Relaxed structures: Ti2SiGe

One point defect at a time was put into Ti2SiGe: Ti vacancy; Ge vacancy. The perfect cell has 36 atoms. Its lattice was held, and the atoms relaxed.

A neutral Ti vacancy in Ti2SiGe (P-6m2), 36-atom cell, relaxed in PBEsol (VASP):
{"group": "R3m", "cell": {"a": 10.429, "c": 19.397}, "sites": [["Ge", "9b", 0.101, 0.202, 0.0814], ["Ge", "9b", 0.1072, 0.5536, 0.414], ["Ge", "9b", 0.1072, 0.5536, 0.084], ["Si", "9b", 0.1951, 0.0975, 0.9195], ["Si", "9b", 0.2203, 0.4407, 0.2489], ["Si", "9b", 0.2208, 0.4416, 0.919], ["Ti", "3a", 0, 0, 0.1761], ["Ti", "3a", 0, 0, 0.3338], ["Ti", "3a", 0, 0, 0.5016], ["Ti", "3a", 0, 0, 0.6628], ["Ti", "3a", 0, 0, 0.8252], ["Ti", "18c", 0.002, 0.3305, 0.8359], ["Ti", "18c", 0.0034, 0.336, 0.6644]]}

A neutral Ge vacancy in Ti2SiGe (P-6m2), 36-atom cell, relaxed in PBEsol (VASP):
{"group": "R3m", "cell": {"a": 10.429, "c": 19.397}, "sites": [["Ge", "3a", 0, 0, 0.1957], ["Ge", "3a", 0, 0, 0.5282], ["Ge", "18c", 0.008, 0.3373, 0.5277], ["Si", "9b", 0.0998, 0.5499, 0.3578], ["Si", "9b", 0.1046, 0.5523, 0.0292], ["Si", "9b", 0.1079, 0.554, 0.6962], ["Ti", "9b", 0.2011, 0.1006, 0.9444], ["Ti", "9b", 0.2026, 0.1013, 0.7751], ["Ti", "9b", 0.2215, 0.1108, 0.4434], ["Ti", "9b", 0.2219, 0.4438, 0.9469], ["Ti", "9b", 0.2221, 0.4442, 0.2789], ["Ti", "9b", 0.2222, 0.4443, 0.7777]]}
